Computed properties of WTi2VSi4 (Pmm2)

The starting structure is that of TiSi (Pmm2), with 1/4 of the Ti replaced by W and 1/4 of the Ti replaced by V in one ordered arrangement.

VASP relaxed the cell in PBE, with PBE PAW potentials (Si, Ti_sv, V_sv, W_sv), a 500 eV cutoff, Gaussian smearing of 0.1 eV. That geometry also served for r2SCAN (GPAW). A copy was also relaxed with the machine-learned potential SevenNet-l3i5.

Computing times, on virtual CPUs of a shared server
Method | k-points | One run
PBE (VASP) | 13×5×9 | not given
r2SCAN (GPAW) | 13×5×9 | 5.3 min on 6 CPUs
SevenNet-l3i5 | n/a | under 1 s on 1 CPU
One run is the wall time to compute the 8-atom cell from scratch, at fixed geometry with those k-points, plus any analysis of its bands, orbitals and charges, which differs between methods.

The density of states is a broadened average over interpolated bands, and can be 20% or more from the value at the Fermi level itself.

The crystal is orthorhombic (Pmm2). Its primitive cell in POSCAR format:
WTi2VSi4
1.0
3.1235 0 0
0 7.8903 0
0 0 4.6994
Si Ti V W
4 2 1 1
Direct
0 0.7526 0.6239
0 0.2474 0.6239
0.5 0.2594 0.1095
0.5 0.7406 0.1095
0.5 0.5 0.4901
0 0 0.9888
0 0.5 0.9805
0.5 0 0.4799

Property | PBE | SevenNet-l3i5 | r2SCAN
Formation energy (eV/atom) | −0.351 | −0.461 | n/a
Volume per atom (Å³) | 14.48 | 14.31 | n/a
Bulk modulus (GPa) | n/a | 179 | n/a
Density of states at E_F (states/eV per atom) | 0.51 | n/a | 0.44

It has no band gap in PBE, and the states at the Fermi level are mainly Ti d and V d.

At 0 K, SevenNet-l3i5 finds a vibration that is very soft or unstable.